Relaxed structures: Ga5PAsSb3

A uniaxial stress strained Ga5PAsSb3 along [11-20]. Positive strain is tensile. Indices refer to the conventional cell of the ordered crystal (R3m). The atoms and the rest of the lattice relaxed, so that the only stress is the imposed one.

Ga5PAsSb3 (R3m), relaxed in r2SCAN+D4:
{"group": "R3m", "cell": {"a": 4.166, "c": 50.997}, "sites": [["As", "3a", 0, 0, 0.149], ["Ga", "3a", 0, 0, 0.0044], ["Ga", "3a", 0, 0, 0.1969], ["Ga", "3a", 0, 0, 0.397], ["Ga", "3a", 0, 0, 0.6005], ["Ga", "3a", 0, 0, 0.8008], ["P", "3a", 0, 0, 0.3509], ["Sb", "3a", 0, 0, 0.549], ["Sb", "3a", 0, 0, 0.7491], ["Sb", "3a", 0, 0, 0.9525]]}

Ga5PAsSb3 (R3m), relaxed in PBE0:
{"group": "R3m", "cell": {"a": 4.179, "c": 51.284}, "sites": [["As", "3a", 0, 0, 0.1491], ["Ga", "3a", 0, 0, 0.0041], ["Ga", "3a", 0, 0, 0.1971], ["Ga", "3a", 0, 0, 0.3971], ["Ga", "3a", 0, 0, 0.6004], ["Ga", "3a", 0, 0, 0.8008], ["P", "3a", 0, 0, 0.3509], ["Sb", "3a", 0, 0, 0.549], ["Sb", "3a", 0, 0, 0.7491], ["Sb", "3a", 0, 0, 0.9523]]}

Ga5PAsSb3 (R3m), +0.5% uniaxial strain along [11-20], relaxed in r2SCAN:
{"group": "Cm", "cell": {"a": 7.23, "b": 4.205, "c": 17.222, "beta": 97.93}, "sites": [["As", "2a", 0.3508, 0.5, 0.553], ["Ga", "2a", 0.1035, 0.5, 0.8089], ["Ga", "2a", 0.1993, 0, 0.5975], ["Ga", "2a", 0.3037, 0.5, 0.4093], ["Ga", "2a", 0.4, 0, 0.1985], ["Ga", "2a", 0.4956, 0.5, 0.9867], ["P", "2a", 0.149, 0.5, 0.9473], ["Sb", "2a", 0.0471, 0, 0.1427], ["Sb", "2a", 0.2506, 0, 0.7529], ["Sb", "2a", 0.4505, 0, 0.3532]]}

Ga5PAsSb3 (R3m), +0.5% uniaxial strain along [11-20], relaxed in PBEsol:
{"group": "Cm", "cell": {"a": 7.209, "b": 4.192, "c": 17.163, "beta": 97.93}, "sites": [["As", "2a", 0.3509, 0.5, 0.5537], ["Ga", "2a", 0.1033, 0.5, 0.8093], ["Ga", "2a", 0.1992, 0, 0.5973], ["Ga", "2a", 0.3038, 0.5, 0.4098], ["Ga", "2a", 0.4003, 0, 0.1984], ["Ga", "2a", 0.4952, 0.5, 0.9857], ["P", "2a", 0.1491, 0.5, 0.9479], ["Sb", "2a", 0.0473, 0, 0.142], ["Sb", "2a", 0.2505, 0, 0.7528], ["Sb", "2a", 0.4504, 0, 0.353]]}

Ga5PAsSb3 (R3m), +0.5% uniaxial strain along [11-20], relaxed in HSE06:
{"group": "Cm", "cell": {"a": 7.242, "b": 4.206, "c": 17.259, "beta": 97.95}, "sites": [["As", "2a", 0.3508, 0.5, 0.5528], ["Ga", "2a", 0.103, 0.5, 0.8086], ["Ga", "2a", 0.1993, 0, 0.5975], ["Ga", "2a", 0.3031, 0.5, 0.4087], ["Ga", "2a", 0.3999, 0, 0.1986], ["Ga", "2a", 0.4959, 0.5, 0.9877], ["P", "2a", 0.149, 0.5, 0.9473], ["Sb", "2a", 0.0477, 0, 0.1431], ["Sb", "2a", 0.2507, 0, 0.7527], ["Sb", "2a", 0.4509, 0, 0.3531]]}

Ga5PAsSb3 (R3m), +0.5% uniaxial strain along [11-20], relaxed in PBE0:
{"group": "Cm", "cell": {"a": 7.232, "b": 4.2, "c": 17.245, "beta": 97.95}, "sites": [["As", "2a", 0.3506, 0.5, 0.5527], ["Ga", "2a", 0.1032, 0.5, 0.8086], ["Ga", "2a", 0.1991, 0, 0.5975], ["Ga", "2a", 0.3032, 0.5, 0.4087], ["Ga", "2a", 0.3999, 0, 0.1986], ["Ga", "2a", 0.4958, 0.5, 0.9878], ["P", "2a", 0.1488, 0.5, 0.9472], ["Sb", "2a", 0.0477, 0, 0.1431], ["Sb", "2a", 0.2508, 0, 0.7527], ["Sb", "2a", 0.4511, 0, 0.3531]]}

Ga5PAsSb3 (R3m), +1% uniaxial strain along [11-20], relaxed in r2SCAN:
{"group": "Cm", "cell": {"a": 7.218, "b": 4.226, "c": 17.205, "beta": 97.82}, "sites": [["As", "2a", 0.3506, 0.5, 0.5531], ["Ga", "2a", 0.1038, 0.5, 0.8089], ["Ga", "2a", 0.1995, 0, 0.5975], ["Ga", "2a", 0.304, 0.5, 0.4092], ["Ga", "2a", 0.4002, 0, 0.1984], ["Ga", "2a", 0.4956, 0.5, 0.9866], ["P", "2a", 0.149, 0.5, 0.9474], ["Sb", "2a", 0.0467, 0, 0.1427], ["Sb", "2a", 0.2504, 0, 0.753], ["Sb", "2a", 0.4501, 0, 0.3533]]}

Ga5PAsSb3 (R3m), +1% uniaxial strain along [11-20], relaxed in PBEsol:
{"group": "Cm", "cell": {"a": 7.196, "b": 4.213, "c": 17.145, "beta": 97.81}, "sites": [["As", "2a", 0.3507, 0.5, 0.5537], ["Ga", "2a", 0.1034, 0.5, 0.8092], ["Ga", "2a", 0.1994, 0, 0.5973], ["Ga", "2a", 0.3042, 0.5, 0.4097], ["Ga", "2a", 0.4009, 0, 0.1983], ["Ga", "2a", 0.4952, 0.5, 0.9857], ["P", "2a", 0.1488, 0.5, 0.948], ["Sb", "2a", 0.0472, 0, 0.1421], ["Sb", "2a", 0.25, 0, 0.7529], ["Sb", "2a", 0.4502, 0, 0.353]]}

Ga5PAsSb3 (R3m), +1% uniaxial strain along [11-20], relaxed in HSE06:
{"group": "Cm", "cell": {"a": 7.232, "b": 4.227, "c": 17.244, "beta": 97.86}, "sites": [["As", "2a", 0.3506, 0.5, 0.5528], ["Ga", "2a", 0.1032, 0.5, 0.8085], ["Ga", "2a", 0.1994, 0, 0.5974], ["Ga", "2a", 0.3033, 0.5, 0.4087], ["Ga", "2a", 0.4004, 0, 0.1985], ["Ga", "2a", 0.4958, 0.5, 0.9876], ["P", "2a", 0.1489, 0.5, 0.9473], ["Sb", "2a", 0.0476, 0, 0.1432], ["Sb", "2a", 0.2504, 0, 0.7528], ["Sb", "2a", 0.4505, 0, 0.3532]]}

Ga5PAsSb3 (R3m), +1% uniaxial strain along [11-20], relaxed in PBE0:
{"group": "Cm", "cell": {"a": 7.223, "b": 4.221, "c": 17.226, "beta": 97.86}, "sites": [["As", "2a", 0.3502, 0.5, 0.5527], ["Ga", "2a", 0.1035, 0.5, 0.8085], ["Ga", "2a", 0.199, 0, 0.5974], ["Ga", "2a", 0.3034, 0.5, 0.4085], ["Ga", "2a", 0.4005, 0, 0.1985], ["Ga", "2a", 0.4955, 0.5, 0.9878], ["P", "2a", 0.1484, 0.5, 0.9473], ["Sb", "2a", 0.0479, 0, 0.1432], ["Sb", "2a", 0.2507, 0, 0.7527], ["Sb", "2a", 0.4508, 0, 0.3532]]}

Ga5PAsSb3 (R3m), +1.5% uniaxial strain along [11-20], relaxed in r2SCAN:
{"group": "Cm", "cell": {"a": 7.206, "b": 4.247, "c": 17.188, "beta": 97.7}, "sites": [["As", "2a", 0.3505, 0.5, 0.5532], ["Ga", "2a", 0.1041, 0.5, 0.8088], ["Ga", "2a", 0.1996, 0, 0.5975], ["Ga", "2a", 0.3043, 0.5, 0.4092], ["Ga", "2a", 0.4006, 0, 0.1983], ["Ga", "2a", 0.4955, 0.5, 0.9864], ["P", "2a", 0.1488, 0.5, 0.9475], ["Sb", "2a", 0.0465, 0, 0.1427], ["Sb", "2a", 0.2502, 0, 0.7531], ["Sb", "2a", 0.4499, 0, 0.3533]]}

Ga5PAsSb3 (R3m), +1.5% uniaxial strain along [11-20], relaxed in PBEsol:
{"group": "Cm", "cell": {"a": 7.182, "b": 4.234, "c": 17.128, "beta": 97.69}, "sites": [["As", "2a", 0.3505, 0.5, 0.5536], ["Ga", "2a", 0.1035, 0.5, 0.8092], ["Ga", "2a", 0.1996, 0, 0.5974], ["Ga", "2a", 0.3047, 0.5, 0.4095], ["Ga", "2a", 0.4014, 0, 0.1982], ["Ga", "2a", 0.4952, 0.5, 0.9858], ["P", "2a", 0.1486, 0.5, 0.948], ["Sb", "2a", 0.0471, 0, 0.1423], ["Sb", "2a", 0.2494, 0, 0.7531], ["Sb", "2a", 0.45, 0, 0.3531]]}

Ga5PAsSb3 (R3m), +1.5% uniaxial strain along [11-20], relaxed in r2SCAN+D4:
{"group": "Cm", "cell": {"a": 7.175, "b": 4.228, "c": 17.118, "beta": 97.69}, "sites": [["As", "2a", 0.3505, 0.5, 0.5533], ["Ga", "2a", 0.1041, 0.5, 0.8089], ["Ga", "2a", 0.1996, 0, 0.5975], ["Ga", "2a", 0.3043, 0.5, 0.4092], ["Ga", "2a", 0.4005, 0, 0.1983], ["Ga", "2a", 0.4956, 0.5, 0.9864], ["P", "2a", 0.1489, 0.5, 0.9476], ["Sb", "2a", 0.0465, 0, 0.1426], ["Sb", "2a", 0.2502, 0, 0.753], ["Sb", "2a", 0.4499, 0, 0.3532]]}

Ga5PAsSb3 (R3m), +1.5% uniaxial strain along [11-20], relaxed in HSE06:
{"group": "Cm", "cell": {"a": 7.223, "b": 4.248, "c": 17.227, "beta": 97.76}, "sites": [["As", "2a", 0.3501, 0.5, 0.5529], ["Ga", "2a", 0.1037, 0.5, 0.8084], ["Ga", "2a", 0.1992, 0, 0.5974], ["Ga", "2a", 0.3037, 0.5, 0.4086], ["Ga", "2a", 0.4009, 0, 0.1984], ["Ga", "2a", 0.4955, 0.5, 0.9876], ["P", "2a", 0.1485, 0.5, 0.9473], ["Sb", "2a", 0.0476, 0, 0.1433], ["Sb", "2a", 0.2504, 0, 0.7529], ["Sb", "2a", 0.4504, 0, 0.3533]]}

Ga5PAsSb3 (R3m), +1.5% uniaxial strain along [11-20], other dimensions held, relaxed in r2SCAN:
{"group": "Cm", "cell": {"a": 7.246, "b": 4.247, "c": 17.238, "beta": 98.06}, "sites": [["As", "2a", 0.3506, 0.5, 0.5531], ["Ga", "2a", 0.1038, 0.5, 0.8087], ["Ga", "2a", 0.1996, 0, 0.5975], ["Ga", "2a", 0.3041, 0.5, 0.4092], ["Ga", "2a", 0.4005, 0, 0.1983], ["Ga", "2a", 0.4957, 0.5, 0.9865], ["P", "2a", 0.1491, 0.5, 0.9473], ["Sb", "2a", 0.0466, 0, 0.1429], ["Sb", "2a", 0.2501, 0, 0.7531], ["Sb", "2a", 0.4499, 0, 0.3534]]}

Ga5PAsSb3 (R3m), +1.5% uniaxial strain along [11-20], other dimensions held, relaxed in PBEsol:
{"group": "Cm", "cell": {"a": 7.225, "b": 4.234, "c": 17.18, "beta": 98.06}, "sites": [["As", "2a", 0.3507, 0.5, 0.5537], ["Ga", "2a", 0.1033, 0.5, 0.8091], ["Ga", "2a", 0.1996, 0, 0.5973], ["Ga", "2a", 0.3042, 0.5, 0.4095], ["Ga", "2a", 0.4011, 0, 0.1982], ["Ga", "2a", 0.4955, 0.5, 0.9857], ["P", "2a", 0.149, 0.5, 0.9479], ["Sb", "2a", 0.0471, 0, 0.1423], ["Sb", "2a", 0.2496, 0, 0.7531], ["Sb", "2a", 0.4499, 0, 0.3532]]}

Ga5PAsSb3 (R3m), +1.5% uniaxial strain along [11-20], other dimensions held, relaxed in HSE06:
{"group": "Cm", "cell": {"a": 7.249, "b": 4.248, "c": 17.276, "beta": 98.04}, "sites": [["As", "2a", 0.3502, 0.5, 0.5528], ["Ga", "2a", 0.1036, 0.5, 0.8084], ["Ga", "2a", 0.1992, 0, 0.5974], ["Ga", "2a", 0.3036, 0.5, 0.4086], ["Ga", "2a", 0.4009, 0, 0.1984], ["Ga", "2a", 0.4957, 0.5, 0.9876], ["P", "2a", 0.1486, 0.5, 0.9472], ["Sb", "2a", 0.0476, 0, 0.1433], ["Sb", "2a", 0.2503, 0, 0.7529], ["Sb", "2a", 0.4502, 0, 0.3533]]}

Ga5PAsSb3 (R3m), +1.5% uniaxial strain along [11-20], other dimensions held, relaxed in PBE0:
{"group": "Cm", "cell": {"a": 7.238, "b": 4.241, "c": 17.264, "beta": 98.03}, "sites": [["As", "2a", 0.35, 0.5, 0.5527], ["Ga", "2a", 0.1036, 0.5, 0.8084], ["Ga", "2a", 0.1991, 0, 0.5974], ["Ga", "2a", 0.3035, 0.5, 0.4084], ["Ga", "2a", 0.4009, 0, 0.1985], ["Ga", "2a", 0.4956, 0.5, 0.9879], ["P", "2a", 0.1484, 0.5, 0.9472], ["Sb", "2a", 0.0478, 0, 0.1434], ["Sb", "2a", 0.2504, 0, 0.7528], ["Sb", "2a", 0.4505, 0, 0.3533]]}
